Relaxed structures: SrPbTi2O6

Biaxial strain was applied to SrPbTi2O6 in the (001) plane. Positive strain is tensile. The atoms and the rest of the lattice relaxed, so that the only stress is the imposed one.

SrPbTi2O6 (P4/mmm), unstable to distortion according to a learned potential, relaxed in LDA (VASP):
{"group": "P4/mmm", "cell": {"a": 3.874, "c": 7.753}, "sites": [["O", "1c", 0.5, 0.5, 0], ["O", "1d", 0.5, 0.5, 0.5], ["O", "4i", 0, 0.5, 0.2459], ["Pb", "1b", 0, 0, 0.5], ["Sr", "1a", 0, 0, 0], ["Ti", "2h", 0.5, 0.5, 0.2487]]}

SrPbTi2O6 (P4/mmm), unstable to distortion according to a learned potential, relaxed in r2SCAN+rVV10 (VASP):
{"group": "P4/mmm", "cell": {"a": 3.912, "c": 7.827}, "sites": [["O", "1c", 0.5, 0.5, 0], ["O", "1d", 0.5, 0.5, 0.5], ["O", "4i", 0, 0.5, 0.2467], ["Pb", "1b", 0, 0, 0.5], ["Sr", "1a", 0, 0, 0], ["Ti", "2h", 0.5, 0.5, 0.2492]]}

SrPbTi2O6 (P4/mmm), -2% biaxial strain in the (001) plane, relaxed in r2SCAN (our DFT code):
{"group": "P4/mmm", "cell": {"a": 3.842, "c": 7.967}, "sites": [["O", "1c", 0.5, 0.5, 0], ["O", "1d", 0.5, 0.5, 0.5], ["O", "4i", 0, 0.5, 0.2445], ["Pb", "1b", 0, 0, 0.5], ["Sr", "1a", 0, 0, 0], ["Ti", "2h", 0.5, 0.5, 0.2476]]}

SrPbTi2O6 (P4/mmm), -2% biaxial strain in the (001) plane, relaxed in PBE (our DFT code):
{"group": "P4/mmm", "cell": {"a": 3.871, "c": 8.033}, "sites": [["O", "1c", 0.5, 0.5, 0], ["O", "1d", 0.5, 0.5, 0.5], ["O", "4i", 0, 0.5, 0.244], ["Pb", "1b", 0, 0, 0.5], ["Sr", "1a", 0, 0, 0], ["Ti", "2h", 0.5, 0.5, 0.2474]]}

SrPbTi2O6 (P4/mmm), -2% biaxial strain in the (001) plane, relaxed in LDA (VASP):
{"group": "P4/mmm", "cell": {"a": 3.796, "c": 7.864}, "sites": [["O", "1c", 0.5, 0.5, 0], ["O", "1d", 0.5, 0.5, 0.5], ["O", "4i", 0, 0.5, 0.2453], ["Pb", "1b", 0, 0, 0.5], ["Sr", "1a", 0, 0, 0], ["Ti", "2h", 0.5, 0.5, 0.2482]]}

SrPbTi2O6 (P4/mmm), -2% biaxial strain in the (001) plane, relaxed in r2SCAN+rVV10 (VASP):
{"group": "P4/mmm", "cell": {"a": 3.833, "c": 7.94}, "sites": [["O", "1c", 0.5, 0.5, 0], ["O", "1d", 0.5, 0.5, 0.5], ["O", "4i", 0, 0.5, 0.2463], ["Pb", "1b", 0, 0, 0.5], ["Sr", "1a", 0, 0, 0], ["Ti", "2h", 0.5, 0.5, 0.2488]]}

SrPbTi2O6 (P4/mmm), -1% biaxial strain in the (001) plane, relaxed in LDA (VASP):
{"group": "P4/mmm", "cell": {"a": 3.835, "c": 7.807}, "sites": [["O", "1c", 0.5, 0.5, 0], ["O", "1d", 0.5, 0.5, 0.5], ["O", "4i", 0, 0.5, 0.2456], ["Pb", "1b", 0, 0, 0.5], ["Sr", "1a", 0, 0, 0], ["Ti", "2h", 0.5, 0.5, 0.2485]]}

SrPbTi2O6 (P4/mmm), -1% biaxial strain in the (001) plane, relaxed in r2SCAN+rVV10 (VASP):
{"group": "P4/mmm", "cell": {"a": 3.872, "c": 7.882}, "sites": [["O", "1c", 0.5, 0.5, 0], ["O", "1d", 0.5, 0.5, 0.5], ["O", "4i", 0, 0.5, 0.2465], ["Pb", "1b", 0, 0, 0.5], ["Sr", "1a", 0, 0, 0], ["Ti", "2h", 0.5, 0.5, 0.249]]}

SrPbTi2O6 (P4/mmm), +1% biaxial strain in the (001) plane, relaxed in LDA (VASP):
{"group": "P4/mmm", "cell": {"a": 3.913, "c": 7.703}, "sites": [["O", "1c", 0.5, 0.5, 0], ["O", "1d", 0.5, 0.5, 0.5], ["O", "4i", 0, 0.5, 0.2461], ["Pb", "1b", 0, 0, 0.5], ["Sr", "1a", 0, 0, 0], ["Ti", "2h", 0.5, 0.5, 0.249]]}

SrPbTi2O6 (P4/mmm), +1% biaxial strain in the (001) plane, relaxed in r2SCAN+rVV10 (VASP):
{"group": "P4/mmm", "cell": {"a": 3.95, "c": 7.776}, "sites": [["O", "1c", 0.5, 0.5, 0], ["O", "1d", 0.5, 0.5, 0.5], ["O", "4i", 0, 0.5, 0.2469], ["Pb", "1b", 0, 0, 0.5], ["Sr", "1a", 0, 0, 0], ["Ti", "2h", 0.5, 0.5, 0.2494]]}

SrPbTi2O6 (P4/mmm), +2% biaxial strain in the (001) plane, relaxed in r2SCAN (our DFT code):
{"group": "P4/mmm", "cell": {"a": 3.998, "c": 7.742}, "sites": [["O", "1c", 0.5, 0.5, 0], ["O", "1d", 0.5, 0.5, 0.5], ["O", "4i", 0, 0.5, 0.2455], ["Pb", "1b", 0, 0, 0.5], ["Sr", "1a", 0, 0, 0], ["Ti", "2h", 0.5, 0.5, 0.2487]]}

SrPbTi2O6 (P4/mmm), +2% biaxial strain in the (001) plane, relaxed in PBE (our DFT code):
{"group": "P4/mmm", "cell": {"a": 4.029, "c": 7.8}, "sites": [["O", "1c", 0.5, 0.5, 0], ["O", "1d", 0.5, 0.5, 0.5], ["O", "4i", 0, 0.5, 0.2451], ["Pb", "1b", 0, 0, 0.5], ["Sr", "1a", 0, 0, 0], ["Ti", "2h", 0.5, 0.5, 0.2486]]}

SrPbTi2O6 (P4/mmm), +2% biaxial strain in the (001) plane, relaxed in LDA (VASP):
{"group": "P4/mmm", "cell": {"a": 3.951, "c": 7.657}, "sites": [["O", "1c", 0.5, 0.5, 0], ["O", "1d", 0.5, 0.5, 0.5], ["O", "4i", 0, 0.5, 0.2464], ["Pb", "1b", 0, 0, 0.5], ["Sr", "1a", 0, 0, 0], ["Ti", "2h", 0.5, 0.5, 0.2492]]}

SrPbTi2O6 (P4/mmm), +2% biaxial strain in the (001) plane, relaxed in r2SCAN+rVV10 (VASP):
{"group": "P4/mmm", "cell": {"a": 3.99, "c": 7.728}, "sites": [["O", "1c", 0.5, 0.5, 0], ["O", "1d", 0.5, 0.5, 0.5], ["O", "4i", 0, 0.5, 0.2471], ["Pb", "1b", 0, 0, 0.5], ["Sr", "1a", 0, 0, 0], ["Ti", "2h", 0.5, 0.5, 0.2495]]}

SrPbTi2O6 (P4/mmm), +2% biaxial strain in the (001) plane, other dimensions held, relaxed in r2SCAN (our DFT code):
{"group": "P4/mmm", "cell": {"a": 3.998, "c": 7.847}, "sites": [["O", "1c", 0.5, 0.5, 0], ["O", "1d", 0.5, 0.5, 0.5], ["O", "4i", 0, 0.5, 0.2454], ["Pb", "1b", 0, 0, 0.5], ["Sr", "1a", 0, 0, 0], ["Ti", "2h", 0.5, 0.5, 0.2485]]}

SrPbTi2O6 (P4/mmm), +2% biaxial strain in the (001) plane, other dimensions held, relaxed in PBE (our DFT code):
{"group": "P4/mmm", "cell": {"a": 4.029, "c": 7.908}, "sites": [["O", "1c", 0.5, 0.5, 0], ["O", "1d", 0.5, 0.5, 0.5], ["O", "4i", 0, 0.5, 0.245], ["Pb", "1b", 0, 0, 0.5], ["Sr", "1a", 0, 0, 0], ["Ti", "2h", 0.5, 0.5, 0.2484]]}

SrPbTi2O6 (P4/mmm), +2% biaxial strain in the (001) plane, other dimensions held, relaxed in LDA (VASP):
{"group": "P4/mmm", "cell": {"a": 3.951, "c": 7.753}, "sites": [["O", "1c", 0.5, 0.5, 0], ["O", "1d", 0.5, 0.5, 0.5], ["O", "4i", 0, 0.5, 0.2463], ["Pb", "1b", 0, 0, 0.5], ["Sr", "1a", 0, 0, 0], ["Ti", "2h", 0.5, 0.5, 0.249]]}

SrPbTi2O6 (P4/mmm), +2% biaxial strain in the (001) plane, other dimensions held, relaxed in r2SCAN+rVV10 (VASP):
{"group": "P4/mmm", "cell": {"a": 3.99, "c": 7.828}, "sites": [["O", "1c", 0.5, 0.5, 0], ["O", "1d", 0.5, 0.5, 0.5], ["O", "4i", 0, 0.5, 0.2471], ["Pb", "1b", 0, 0, 0.5], ["Sr", "1a", 0, 0, 0], ["Ti", "2h", 0.5, 0.5, 0.2494]]}
